Relaxed structures: Sc2InN3

In Sc2InN3, every In atom was replaced by Al, Ga or Y. Each began in the structure of Sc2InN3, and the atoms and the lattice relaxed within its symmetry.

Sc2GaN3 (Immm), relaxed in PBE (VASP):
{"group": "Immm", "cell": {"a": 3.143, "b": 4.515, "c": 9.324}, "sites": [["Ga", "2c", 0, 0, 0.5], ["N", "2b", 0, 0.5, 0.5], ["N", "4j", 0, 0.5, 0.1623], ["Sc", "4i", 0, 0, 0.1656]]}

Sc2GaN3 (Immm), held on the lattice of Sc2InN3, relaxed in PBE (VASP):
{"group": "Immm", "cell": {"a": 3.253, "b": 4.588, "c": 9.687}, "sites": [["Ga", "2c", 0, 0, 0.5], ["N", "2b", 0, 0.5, 0.5], ["N", "4j", 0, 0.5, 0.1639], ["Sc", "4i", 0, 0, 0.1646]]}
